Relaxed structures from a DFT study of interstitial Au in TiO2 (P42/mnm)

They can include metastable forms and reference structures, such as a clean host or a free molecule. Learned potentials proposed many of the starting structures, and made any amorphous part.

A periodic cell (AuO52Ti26, charge +3), relaxed in r2SCAN:
79
Lattice="9.1927 0 -2.9531 0 4.5963 -8.8593 4.5963 9.1927 0" pbc="T T T"
Ti 6.912 6.992 -10.374
O 10.175 12.921 -10.37
O 8.238 5.472 -10.305
O 10.145 8.355 -10.328
O 8.261 10.037 -10.345
Ti 11.495 11.403 -10.301
Au 2.31 4.6 -8.859
Ti 9.27 4.657 -8.857
O 6.091 6.043 -8.857
O 10.636 5.99 -8.929
O 1.2 6.203 -8.866
O 3.216 7.804 -8.875
O 7.839 7.82 -8.872
Ti 4.601 9.198 -8.862
O 8.018 12.187 -8.858
O 12.442 12.37 -8.893
Ti 5.018 4.586 -8.828
Ti 9.257 9.159 -8.842
O 6 10.59 -8.848
O 10.578 10.624 -8.835
O 5.581 12.949 -7.565
O 8.343 5.516 -7.438
Ti 6.958 6.994 -7.366
O 5.525 8.305 -7.387
O 10.101 8.279 -7.388
O 8.304 10.033 -7.352
O 3.704 10.073 -7.381
O 12.912 10.093 -7.406
Ti 11.626 11.471 -7.388
O 5.594 3.71 -7.32
O 3.886 5.629 -7.322
Ti 2.344 7.051 -7.327
Ti 6.961 11.295 -7.338
O 3.19 3.206 -5.941
O 7.809 3.207 -5.894
Ti 4.562 4.63 -5.938
Ti 9.122 4.594 -5.947
O 6.079 6.006 -5.902
O 10.576 5.992 -5.918
O 3.201 7.837 -5.872
O 7.839 7.807 -5.895
Ti 4.616 9.174 -5.886
Ti 9.291 9.202 -5.865
O 5.999 10.591 -5.891
O 10.604 10.587 -5.925
O 10.105 3.763 -4.463
Ti 6.899 6.906 -4.492
O 12.82 10.085 -4.499
Ti 2.311 2.308 -4.437
Ti 6.783 2.323 -4.432
O 0.909 3.698 -4.438
O 5.497 3.704 -4.413
O 3.71 5.509 -4.425
O 8.311 5.517 -4.427
Ti 11.452 6.807 -4.442
Ti 2.322 6.893 -4.373
O 5.511 8.283 -4.437
O 10.068 8.281 -4.373
O 8.311 10.098 -4.422
O 3.221 3.205 -2.972
O 7.832 3.171 -2.982
Ti 4.607 4.62 -2.974
Ti 9.15 4.644 -2.969
O 6.019 5.957 -2.992
O 3.136 7.787 -2.958
O 12.324 7.754 -2.954
Ti 9.135 9.147 -2.954
Ti 13.399 9.208 -2.991
O 1.431 1.399 -2.922
O 5.969 1.429 -2.923
O 10.572 5.974 -2.941
O 7.775 7.809 -2.887
Ti 4.657 9.171 -2.936
Ti 2.254 2.502 -1.529
O 5.516 3.724 -1.476
O 3.693 5.493 -1.477
Ti 6.865 6.753 -1.537
O 5.33 8.169 -1.548
O 3.639 0.85 -1.295

A periodic cell (AuO52Ti26, charge +1), relaxed in r2SCAN:
79
Lattice="9.1927 0 -2.9531 0 4.5963 -8.8593 4.5963 9.1927 0" pbc="T T T"
O 8.388 5.608 -10.416
Ti 6.947 7.038 -10.419
O 9.997 8.318 -10.379
Ti 11.696 11.497 -10.406
O 10.054 12.738 -10.353
O 8.411 10.346 -10.233
O 6.372 5.921 -9.024
Ti 9.143 4.733 -8.853
O 1.397 6.01 -8.926
O 3.096 7.871 -8.854
O 7.76 7.901 -8.857
Ti 4.49 9.189 -8.946
O 5.955 10.533 -8.881
O 10.653 10.592 -8.89
Ti 9.284 11.949 -8.872
O 12.385 12.443 -8.868
O 7.548 12.459 -8.871
O 10.394 6.174 -8.774
Ti 9.201 9.04 -8.816
Au 4.505 5.636 -8.438
O 8.406 10.293 -7.503
O 0.825 3.705 -7.358
Ti 6.825 6.806 -7.404
Ti 2.15 6.936 -7.413
O 5.458 8.225 -7.434
O 3.747 10.111 -7.387
O 12.91 10.062 -7.431
Ti 6.678 11.482 -7.369
O 5.473 3.425 -7.317
O 8.277 5.51 -7.323
O 10.087 8.352 -7.339
Ti 11.71 11.49 -7.343
O 3.157 5.373 -7.012
Ti 4.561 4.623 -5.972
O 7.759 7.871 -5.963
O 3.161 3.129 -5.92
O 7.83 3.214 -5.889
Ti 9.266 4.593 -5.921
O 5.996 5.959 -5.876
O 10.608 6.016 -5.927
O 3.153 7.826 -5.95
Ti 4.647 9.061 -5.944
Ti 9.194 9.312 -5.891
O 5.982 10.536 -5.909
O 10.665 10.56 -5.884
Ti 2.321 2.351 -4.467
O 0.88 3.739 -4.481
O 5.428 3.668 -4.459
O 8.333 5.588 -4.459
Ti 6.993 6.991 -4.487
Ti 11.4 6.984 -4.482
O 10.053 8.309 -4.459
O 8.303 0.934 -4.443
Ti 6.829 2.324 -4.42
O 10.071 3.772 -4.406
O 3.687 5.534 -4.446
Ti 2.333 6.918 -4.446
O 5.475 8.266 -4.436
O 8.287 10.122 -4.422
Ti 9.172 0.07 -2.976
O 6.043 1.393 -2.955
O 1.32 1.45 -2.983
O 3.112 3.29 -3.006
O 7.773 3.337 -3.009
Ti 4.553 4.611 -3.015
Ti 9.185 4.767 -2.974
O 6.011 5.945 -2.998
O 10.656 6.004 -2.97
O 3.169 7.835 -2.97
O 7.744 7.828 -2.956
O 12.395 7.847 -2.995
Ti 4.587 9.223 -2.959
Ti 9.151 9.253 -2.876
O 3.631 1.056 -1.691
Ti 2.222 2.32 -1.551
Ti 6.713 6.856 -1.55
O 5.434 3.659 -1.495
O 3.704 5.529 -1.516
O 5.446 8.287 -1.521

A periodic cell (AuO52Ti26, charge +2, atomic moments summing to 0.9 μB), relaxed in r2SCAN:
79
Lattice="9.1927 0 -2.9531 0 4.5963 -8.8593 4.5963 9.1927 0" pbc="T T T"
O 10.024 8.34 -10.373
Ti 11.708 11.487 -10.393
O 10.056 12.702 -10.355
O 8.3 5.559 -10.344
Ti 6.858 6.926 -10.337
O 8.401 10.341 -10.218
Au 4.062 5.397 -8.861
O 1.406 6.011 -8.862
O 6.069 6.056 -8.864
O 3.131 7.845 -8.861
O 7.769 7.855 -8.857
Ti 4.542 9.152 -8.906
O 5.981 10.536 -8.863
O 10.664 10.575 -8.865
Ti 9.292 11.892 -8.867
O 12.393 12.438 -8.861
O 7.55 12.487 -8.862
Ti 9.197 4.686 -8.839
O 10.498 6.108 -8.828
Ti 9.197 9.011 -8.811
O 8.418 10.318 -7.517
O 5.462 3.505 -7.369
O 0.835 3.714 -7.373
O 8.293 5.539 -7.366
Ti 6.872 6.875 -7.358
O 5.442 8.239 -7.383
O 3.757 10.113 -7.383
O 12.919 10.106 -7.394
Ti 2.197 6.994 -7.349
O 10.055 8.312 -7.335
Ti 6.692 11.49 -7.334
Ti 11.72 11.513 -7.32
O 3.573 5.649 -6.953
O 3.145 3.202 -5.932
O 7.799 3.267 -5.863
Ti 4.663 4.581 -5.919
Ti 9.236 4.642 -5.929
O 6.043 5.942 -5.91
O 10.611 6.011 -5.912
O 3.097 7.923 -5.881
O 7.746 7.9 -5.931
Ti 4.638 9.101 -5.911
Ti 9.241 9.349 -5.903
O 5.98 10.56 -5.892
O 10.666 10.598 -5.883
Ti 2.361 2.343 -4.454
Ti 6.974 7.002 -4.467
O 10.061 8.311 -4.481
O 8.299 10.141 -4.458
O 8.313 0.966 -4.425
Ti 6.878 2.356 -4.369
O 0.863 3.738 -4.449
O 5.434 3.662 -4.393
O 10.027 3.768 -4.394
O 3.711 5.543 -4.419
O 8.321 5.597 -4.442
Ti 2.373 6.911 -4.415
Ti 11.426 6.931 -4.449
O 5.464 8.274 -4.417
O 1.308 1.476 -2.988
O 3.068 3.337 -2.989
Ti 4.53 4.624 -2.967
O 6 5.963 -2.988
O 10.644 5.998 -2.965
O 3.172 7.841 -2.953
O 12.384 7.855 -2.985
Ti 9.148 0.096 -2.945
O 6.06 1.357 -2.945
O 7.752 3.323 -2.934
Ti 9.115 4.78 -2.933
O 7.753 7.814 -2.949
Ti 4.589 9.229 -2.942
Ti 9.208 9.167 -2.942
O 3.599 1.094 -1.92
Ti 2.126 2.404 -1.544
O 5.43 3.666 -1.49
O 3.714 5.543 -1.468
Ti 6.675 6.863 -1.535
O 5.441 8.308 -1.49

A periodic cell (AuO52Ti26, charge +4, atomic moments summing to 0.9 μB), relaxed in r2SCAN:
79
Lattice="9.1927 0 -2.9531 0 4.5963 -8.8593 4.5963 9.1927 0" pbc="T T T"
Ti 6.9 7.014 -10.384
O 10.181 12.895 -10.407
O 8.229 5.502 -10.267
O 10.131 8.354 -10.333
O 8.283 10.034 -10.345
Ti 11.507 11.383 -10.289
Au 2.312 4.599 -8.86
Ti 5.045 4.567 -8.88
Ti 9.302 4.648 -8.86
O 10.633 6.005 -8.905
O 6.062 6.059 -8.853
O 1.2 6.2 -8.869
O 3.225 7.794 -8.859
O 7.836 7.824 -8.87
Ti 4.605 9.198 -8.858
O 5.992 10.598 -8.865
O 8.018 12.189 -8.856
O 12.411 12.374 -8.877
Ti 9.255 9.159 -8.814
O 10.586 10.611 -8.828
O 3.639 5.427 -7.543
O 8.314 5.513 -7.403
Ti 6.983 6.962 -7.381
O 5.539 8.323 -7.389
O 10.135 8.292 -7.381
O 8.29 10.025 -7.362
O 3.708 10.064 -7.367
O 12.938 10.088 -7.359
Ti 11.615 11.498 -7.386
O 5.464 12.889 -7.442
O 5.6 3.731 -7.324
Ti 2.291 7.094 -7.319
Ti 6.929 11.283 -7.34
O 3.185 3.19 -5.951
Ti 9.122 4.596 -5.956
O 7.82 3.197 -5.888
Ti 4.577 4.555 -5.897
O 5.963 6.038 -5.937
O 10.59 6.008 -5.929
O 3.249 7.797 -5.89
O 7.822 7.79 -5.887
Ti 4.649 9.145 -5.911
Ti 9.291 9.201 -5.859
O 6 10.578 -5.878
O 10.591 10.601 -5.929
O 5.47 3.713 -4.455
O 10.123 3.769 -4.458
O 3.7 5.493 -4.456
Ti 6.87 6.898 -4.506
O 12.809 10.068 -4.489
Ti 2.311 2.304 -4.432
Ti 6.793 2.301 -4.432
O 0.908 3.699 -4.429
O 8.277 5.504 -4.434
Ti 11.426 6.836 -4.434
Ti 2.352 6.899 -4.358
O 5.518 8.304 -4.406
O 10.096 8.286 -4.41
O 8.31 10.098 -4.433
O 3.218 3.22 -2.986
O 7.825 3.188 -2.987
Ti 9.165 4.636 -3.006
O 5.971 5.998 -2.974
O 12.348 7.738 -2.961
Ti 4.637 9.243 -2.965
Ti 9.108 9.154 -2.954
O 1.435 1.411 -2.914
O 6.001 1.427 -2.938
Ti 4.566 4.655 -2.949
O 10.577 5.974 -2.945
O 3.251 7.758 -2.925
O 7.78 7.792 -2.911
Ti 13.362 9.23 -2.933
Ti 2.291 2.513 -1.525
O 5.508 3.737 -1.491
O 3.677 5.475 -1.471
Ti 6.931 6.699 -1.547
O 3.752 0.908 -1.419
O 5.578 8.368 -1.321

A periodic cell (AuO52Ti26, charge +5), relaxed in r2SCAN:
79
Lattice="9.1927 0 -2.9531 0 4.5963 -8.8593 4.5963 9.1927 0" pbc="T T T"
Ti 6.898 7.016 -10.385
O 10.192 12.909 -10.406
O 8.22 5.486 -10.266
O 10.135 8.362 -10.342
O 8.277 10.028 -10.335
Ti 11.509 11.38 -10.29
Au 2.313 4.616 -8.86
Ti 5.067 4.555 -8.868
O 10.629 6.027 -8.904
O 6.037 6.071 -8.857
O 1.196 6.203 -8.868
O 3.232 7.788 -8.864
O 7.845 7.815 -8.872
Ti 4.605 9.198 -8.86
O 5.985 10.607 -8.861
O 8.017 12.191 -8.857
O 12.449 12.366 -8.89
Ti 9.295 4.692 -8.826
Ti 9.265 9.14 -8.818
O 10.586 10.617 -8.828
O 1.014 3.794 -7.554
O 3.606 5.403 -7.554
O 8.322 5.514 -7.423
Ti 6.96 6.981 -7.38
O 5.549 8.337 -7.391
O 10.144 8.295 -7.374
O 8.299 10.011 -7.36
O 3.7 10.051 -7.37
O 12.933 10.083 -7.361
Ti 11.618 11.51 -7.396
O 5.612 3.728 -7.319
Ti 2.298 7.114 -7.316
Ti 6.949 11.254 -7.337
O 3.199 3.171 -5.951
O 7.821 3.195 -5.887
Ti 4.575 4.541 -5.878
Ti 9.118 4.587 -5.95
O 5.956 6.04 -5.95
O 10.587 6.015 -5.925
O 3.262 7.791 -5.888
O 7.826 7.782 -5.892
Ti 4.645 9.152 -5.913
Ti 9.295 9.208 -5.861
O 5.979 10.604 -5.887
O 10.59 10.601 -5.929
O 5.477 3.715 -4.456
O 10.113 3.783 -4.455
O 3.692 5.481 -4.455
Ti 6.862 6.901 -4.514
O 12.798 10.067 -4.496
Ti 2.312 2.304 -4.433
Ti 6.791 2.287 -4.42
O 0.921 3.713 -4.434
O 8.267 5.501 -4.442
Ti 11.45 6.817 -4.436
Ti 2.359 6.897 -4.35
O 5.525 8.317 -4.408
O 10.088 8.282 -4.388
O 8.298 10.081 -4.426
O 3.239 3.192 -2.976
O 7.824 3.181 -2.988
Ti 4.571 4.646 -2.95
Ti 9.148 4.658 -3
O 5.956 6.004 -2.978
O 12.373 7.727 -2.959
Ti 9.117 9.109 -2.983
Ti 4.644 9.259 -2.985
O 1.422 1.432 -2.914
O 5.962 1.433 -2.924
O 10.568 5.982 -2.944
O 3.259 7.757 -2.914
O 7.784 7.77 -2.912
Ti 13.344 9.244 -2.945
Ti 6.923 6.678 -1.552
Ti 2.27 2.54 -1.526
O 5.516 3.75 -1.491
O 3.668 5.461 -1.473
O 3.61 0.81 -1.309
O 5.611 8.389 -1.308

A periodic cell (AuO52Ti26, charge +5), relaxed in r2SCAN:
79
Lattice="9.1927 0 -2.9531 0 4.5963 -8.8593 4.5963 9.1927 0" pbc="T T T"
O 8.307 5.434 -10.371
O 10.087 8.29 -10.385
Ti 6.919 6.781 -10.283
O 8.277 10.061 -10.299
Ti 11.54 11.45 -10.283
O 10.143 12.836 -10.331
O 1.308 6.061 -9.024
Ti 9.2 4.576 -8.861
O 6.011 5.968 -8.874
O 10.582 5.993 -8.883
O 7.814 7.741 -8.872
Ti 4.705 9.193 -8.886
O 5.996 10.61 -8.854
Ti 4.696 4.453 -8.822
O 3.312 7.747 -8.801
Ti 9.213 9.066 -8.835
O 10.625 10.547 -8.823
O 7.844 12.334 -8.847
O 12.416 12.342 -8.83
Ti 4.611 13.542 -8.794
O 0.942 3.678 -7.356
O 3.651 5.446 -7.442
O 8.263 5.467 -7.402
Ti 2.312 6.943 -7.362
Ti 6.833 6.928 -7.373
Ti 11.463 6.891 -7.442
O 5.536 8.311 -7.37
O 10.1 8.27 -7.368
O 8.27 10.026 -7.393
O 3.708 10.067 -7.395
Ti 6.976 11.407 -7.392
Ti 11.494 11.39 -7.405
O 5.561 3.7 -7.324
O 12.912 10.049 -7.333
Ti 9.193 4.79 -5.966
O 10.494 10.589 -5.958
O 3.2 3.177 -5.89
Ti 4.516 4.687 -5.944
O 5.962 6.003 -5.914
O 10.566 6.041 -5.913
O 7.812 7.727 -5.908
O 3.183 7.789 -5.94
Ti 9.098 9.146 -5.874
Ti 4.602 9.273 -5.93
O 5.995 10.594 -5.89
O 7.906 3.083 -5.733
Ti 2.287 2.378 -4.483
O 5.528 8.278 -4.462
Ti 6.449 2.247 -4.423
Au 9.199 2.276 -4.422
O 0.902 3.708 -4.389
O 5.461 3.745 -4.449
O 10.308 3.88 -4.427
O 3.666 5.501 -4.436
O 8.267 5.464 -4.427
Ti 6.875 6.839 -4.443
Ti 11.499 6.861 -4.433
O 10.137 8.296 -4.444
O 12.692 9.865 -4.427
O 8.26 10.031 -4.394
O 7.899 3.086 -3.115
O 3.299 3.154 -3.02
O 3.233 7.696 -2.962
O 7.826 7.729 -2.957
Ti 4.591 8.947 -3.023
Ti 9.208 9.054 -2.97
O 5.914 1.392 -2.886
Ti 4.605 4.685 -2.944
Ti 9.207 4.795 -2.881
O 5.982 6.014 -2.946
O 10.573 6.044 -2.942
O 12.431 7.697 -2.946
O 1.31 1.471 -2.783
O 3.754 0.803 -1.457
Ti 2.764 2.302 -1.485
O 5.549 3.707 -1.51
O 3.671 5.441 -1.462
Ti 6.929 6.91 -1.466
O 5.538 8.282 -1.477

A periodic cell (AuO52Ti26, charge +4, atomic moments summing to 0.9 μB), relaxed in r2SCAN:
79
Lattice="9.1927 0 -2.9531 0 4.5963 -8.8593 4.5963 9.1927 0" pbc="T T T"
O 8.287 5.496 -10.352
O 8.305 10.075 -10.38
O 10.063 12.896 -10.392
Ti 6.905 6.868 -10.29
O 10.111 8.292 -10.319
Ti 11.476 11.548 -10.34
Ti 9.173 4.684 -8.896
O 1.395 6.031 -8.868
O 10.581 6.01 -8.861
O 3.227 7.783 -8.853
Ti 9.187 9.193 -8.864
O 5.997 10.594 -8.871
O 10.577 10.604 -8.886
O 7.796 12.38 -8.871
O 12.355 12.417 -8.907
Ti 4.601 4.505 -8.837
O 6.024 5.972 -8.823
O 7.801 7.784 -8.844
Ti 4.702 9.124 -8.825
O 0.918 3.733 -7.375
O 5.493 3.702 -7.375
O 3.673 5.46 -7.401
Ti 6.899 6.842 -7.398
Ti 2.372 6.859 -7.392
Ti 11.435 6.932 -7.407
O 10.07 8.31 -7.351
O 3.641 10.07 -7.441
O 8.264 10.098 -7.412
O 12.855 10.131 -7.4
Ti 6.814 11.531 -7.391
Ti 11.464 11.518 -7.445
O 8.316 5.492 -7.339
O 5.544 8.316 -7.339
Ti 9.206 4.406 -5.986
O 5.899 6.017 -5.963
Ti 9.187 9.397 -5.974
O 7.822 3.138 -5.923
O 3.193 3.164 -5.91
Ti 4.493 4.567 -5.882
O 10.632 5.99 -5.863
O 3.186 7.795 -5.909
Ti 4.477 9.265 -5.946
O 5.959 10.607 -5.926
O 10.559 10.661 -5.924
O 7.861 7.725 -5.747
Ti 2.255 2.248 -4.461
O 0.893 3.672 -4.479
Ti 11.918 6.921 -4.456
O 5.425 8.352 -4.455
Ti 6.891 2.3 -4.44
O 5.526 3.72 -4.446
O 10.118 3.707 -4.438
O 8.087 5.295 -4.435
O 3.685 5.479 -4.416
Ti 6.457 6.874 -4.421
Au 9.187 6.896 -4.435
O 10.291 8.501 -4.435
O 8.262 10.085 -4.435
O 12.851 10.075 -4.421
O 10.517 6.065 -3.122
O 3.202 3.172 -2.97
Ti 4.584 4.484 -2.974
O 3.267 7.798 -3.03
O 7.75 7.807 -3.006
O 1.386 1.429 -2.948
O 5.96 1.466 -2.949
O 7.817 3.13 -2.947
Ti 9.19 4.388 -2.906
O 5.915 5.996 -2.891
O 12.477 7.774 -2.91
Ti 4.59 9.307 -2.943
Ti 9.172 9.387 -2.889
Ti 2.333 2.346 -1.461
O 5.522 3.665 -1.475
O 3.759 5.445 -1.464
Ti 6.937 6.85 -1.474
O 5.496 8.318 -1.505
O 3.699 0.927 -1.437
Ti 0.096 0.031 -0.031

A periodic cell (AuO52Ti26, charge +3), relaxed in r2SCAN:
79
Lattice="9.1927 0 -2.9531 0 4.5963 -8.8593 4.5963 9.1927 0" pbc="T T T"
O 8.283 5.48 -10.357
O 8.236 10.086 -10.393
Ti 6.978 6.881 -10.343
O 10.15 8.325 -10.296
Ti 11.413 11.534 -10.347
O 10.103 12.934 -10.332
Ti 4.584 4.692 -8.904
O 5.993 6.003 -8.879
O 10.53 6.029 -8.914
O 3.198 7.804 -8.858
O 7.795 7.808 -8.893
Ti 4.604 9.203 -8.863
Ti 9.057 9.25 -8.897
O 5.992 10.606 -8.873
O 10.57 10.606 -8.88
O 7.748 12.43 -8.919
O 12.383 12.386 -8.854
Ti 9.113 4.579 -8.845
O 1.443 5.983 -8.814
Ti 4.609 13.724 -8.838
O 0.909 3.714 -7.387
O 5.449 3.651 -7.449
O 8.366 5.522 -7.397
Ti 2.317 6.874 -7.391
Ti 6.836 6.884 -7.377
Ti 11.077 6.882 -7.361
O 5.465 8.306 -7.355
O 10.007 8.341 -7.409
O 3.68 10.113 -7.406
O 8.271 10.146 -7.401
O 12.862 10.107 -7.4
Ti 11.434 11.455 -7.422
Ti 6.899 11.55 -7.428
O 3.745 5.521 -7.343
Ti 4.644 4.451 -5.981
O 6.177 5.881 -5.985
O 7.836 7.828 -5.989
Ti 4.612 9.396 -5.967
O 3.235 3.161 -5.923
O 7.79 3.211 -5.933
Ti 9.194 4.494 -5.931
Ti 9.195 9.31 -5.889
O 10.594 10.61 -5.896
O 5.972 10.666 -5.934
O 10.545 5.99 -5.839
O 12.211 7.942 -5.835
O 3.263 7.748 -5.732
Ti 7.306 6.928 -4.467
Ti 11.556 6.918 -4.451
O 8.337 0.983 -4.381
Ti 2.298 2.303 -4.438
Ti 6.936 2.369 -4.416
O 0.932 3.717 -4.448
O 5.515 3.715 -4.427
O 10.112 3.672 -4.425
O 3.494 5.298 -4.444
O 8.381 5.474 -4.417
Au 4.595 6.906 -4.436
O 10.016 8.301 -4.433
O 5.694 8.515 -4.43
O 8.261 10.099 -4.426
O 5.923 6.066 -3.143
O 6.005 1.436 -2.977
O 1.359 1.465 -2.956
Ti 9.281 9.237 -2.976
O 3.214 3.149 -2.945
O 7.815 3.212 -2.949
Ti 4.575 4.42 -2.897
Ti 9.323 4.575 -2.919
O 10.591 6.01 -2.934
O 7.854 7.789 -2.91
O 12.39 7.815 -2.946
Ti 4.529 9.363 -2.898
O 3.684 0.911 -1.492
O 5.509 3.701 -1.465
O 3.722 5.512 -1.517
Ti 6.869 6.954 -1.485
O 5.45 8.298 -1.536
Ti 2.292 2.265 -1.447

A periodic cell (AuO128Ti64, charge +3), relaxed in r2SCAN:
193
Lattice="-9.1927 -9.1927 0 9.1927 -9.1927 0 0 -9.1927 11.8124" pbc="T T T"
O 1.397 -17.001 0.02
O -1.393 -15.193 0.015
Ti 4.569 -13.757 0.044
O -3.203 -12.39 0.001
O 1.392 -12.387 0.024
O -5.992 -10.6 0.007
O -1.406 -10.591 0.003
O 3.204 -10.581 0.02
Ti 0.015 -9.211 0.034
O 6.012 -7.81 0.006
O -1.41 -5.987 0.005
O 3.187 -5.979 0.006
Ti -0.051 -4.558 0.023
Ti 4.618 -9.205 0.06
Ti -6.889 -11.49 1.434
Ti -2.316 -6.91 1.449
O -0.886 -17.5 1.488
Ti -2.281 -16.088 1.503
Ti 2.314 -16.074 1.509
O -3.703 -14.694 1.48
O 0.914 -14.696 1.473
O -5.505 -12.891 1.471
O -0.901 -12.899 1.47
O 3.691 -12.886 1.482
Ti -2.276 -11.491 1.462
Ti 2.275 -11.491 1.496
Ti 6.886 -11.493 1.523
O -8.298 -10.117 1.47
O -3.692 -10.097 1.475
O 0.9 -10.085 1.488
O 5.503 -10.092 1.487
O -5.487 -8.302 1.486
O -0.916 -8.287 1.484
O 3.701 -8.289 1.478
Ti 2.279 -6.893 1.454
O -3.707 -5.488 1.472
O 0.884 -5.483 1.47
O -0.897 -3.673 1.488
Ti 0.048 -18.425 2.936
Ti -4.621 -13.777 2.899
Ti -0.016 -13.773 2.925
O -3.206 -12.403 2.938
O 5.99 -12.383 2.95
O -1.393 -10.596 2.933
Ti -4.568 -9.228 2.915
O 1.391 -7.79 2.942
O -1.4 -5.983 2.938
O -3.189 -17.003 2.952
O 1.408 -16.996 2.952
O -1.395 -15.195 2.96
O 3.206 -15.192 2.965
Ti 4.594 -13.794 2.978
O -7.77 -12.399 2.985
O 1.404 -12.393 2.955
O -5.986 -10.602 2.959
O 3.202 -10.593 2.956
O 7.807 -10.599 2.963
Ti -0.044 -9.21 2.968
Ti 4.574 -9.194 2.986
O -3.2 -7.791 2.969
O 3.179 -5.981 2.952
Ti 0.01 -4.615 2.967
O -0.897 -17.495 4.41
O 3.68 -17.494 4.415
Ti -2.29 -16.129 4.423
Ti 2.281 -16.087 4.443
O -3.715 -14.747 4.383
O 0.914 -14.708 4.414
O 5.51 -14.673 4.429
O -0.85 -12.9 4.409
O 3.699 -12.889 4.434
O 8.277 -12.904 4.426
Ti -6.875 -11.528 4.382
Ti -2.354 -11.537 4.413
Ti 2.291 -11.481 4.436
O 0.911 -10.074 4.425
O 5.492 -10.095 4.437
O -0.902 -8.275 4.436
O 3.686 -8.298 4.43
Ti -2.277 -6.853 4.384
Ti 2.283 -6.902 4.375
O 0.897 -5.498 4.438
O 0.952 -19.268 4.462
O -5.463 -12.886 4.477
Ti 6.891 -11.491 4.455
O -3.713 -10.102 4.474
Ti 4.629 -18.193 5.844
Ti -4.55 -13.953 5.831
Ti 0.033 -13.841 5.848
O -3.023 -12.519 5.842
O -1.336 -10.591 5.833
O 1.332 -21.554 5.867
O -1.402 -19.772 5.903
Ti -4.599 -18.386 5.918
Ti -0.048 -18.343 5.875
O -3.2 -16.989 5.906
O 1.393 -16.988 5.913
O 5.983 -16.924 5.89
O -5.97 -15.24 5.888
O -1.397 -15.181 5.896
O 3.206 -15.201 5.906
O 7.798 -15.187 5.921
Ti 4.594 -13.784 5.913
Ti 9.139 -13.816 5.91
O 1.411 -12.405 5.901
O 5.997 -12.39 5.918
O 3.195 -10.593 5.914
Ti 0.029 -9.143 5.898
O 1.392 -7.786 5.909
O 3.269 -19.841 6.089
Ti -1.91 -11.464 7.347
O -0.885 -22.07 7.393
Ti -2.298 -20.676 7.4
Ti 1.907 -20.714 7.42
O -3.697 -19.281 7.386
O 0.803 -19.275 7.386
O -5.505 -17.491 7.386
O -0.909 -17.464 7.384
O 3.696 -17.481 7.382
Ti -6.904 -16.1 7.36
Ti -2.28 -16.098 7.383
Ti 2.276 -16.077 7.388
Ti 6.901 -16.079 7.412
O -8.273 -14.678 7.386
O -3.699 -14.695 7.388
O 0.907 -14.712 7.385
O 5.503 -14.685 7.385
O -5.711 -13.096 7.381
O -0.806 -12.901 7.384
O 3.695 -12.895 7.385
Au -4.598 -11.492 7.385
Ti 2.297 -11.501 7.37
O 0.883 -10.107 7.378
O -3.486 -9.888 7.39
O -0.922 -8.306 7.384
O -3.272 -12.335 8.682
O -7.801 -16.989 8.85
Ti -0.031 -23.033 8.874
O -3.197 -21.583 8.857
O 1.334 -21.584 8.937
O -1.413 -19.771 8.869
O 3.022 -19.655 8.931
Ti -4.595 -18.394 8.858
Ti -0.032 -18.339 8.924
Ti 4.54 -18.226 8.939
O -3.208 -16.974 8.864
O 1.395 -16.995 8.875
O 5.968 -16.936 8.882
O -5.986 -15.251 8.88
O -1.395 -15.188 8.856
O 3.197 -15.187 8.864
O 7.798 -15.198 8.861
Ti -4.629 -13.984 8.926
Ti 0.043 -13.829 8.898
Ti 4.597 -13.79 8.853
O 1.4 -12.404 8.867
O -1.335 -10.623 8.902
O 3.194 -10.594 8.853
Ti 0.051 -9.17 8.863
O 0.9 -23.901 10.334
O -0.913 -22.101 10.345
O 3.711 -22.074 10.296
Ti -2.293 -20.694 10.335
O -3.702 -19.287 10.337
O 5.461 -19.289 10.294
O -5.513 -17.503 10.341
O 8.293 -17.485 10.332
Ti -2.281 -16.091 10.327
Ti 2.286 -16.045 10.347
O 5.504 -14.685 10.34
O -0.954 -12.908 10.308
O 3.699 -12.888 10.333
Ti 2.3 -11.492 10.315
O 0.912 -10.08 10.344
Ti 2.354 -20.644 10.358
O 0.848 -19.277 10.361
O -0.915 -17.468 10.356
O 3.713 -17.428 10.388
Ti -6.918 -16.129 10.387
Ti 6.906 -16.084 10.393
O -3.682 -14.683 10.354
O 0.894 -14.68 10.359
Ti -2.323 -11.45 10.386
Ti 0.041 -22.966 11.804
O 5.984 -21.574 11.81
O 7.767 -19.777 11.785
Ti -4.598 -18.38 11.794
Ti 9.18 -18.369 11.805
O -3.209 -16.984 11.805
O 1.393 -16.981 11.81
O -5.995 -15.192 11.802
Ti 4.618 -13.789 11.785
O 1.383 -12.385 11.807
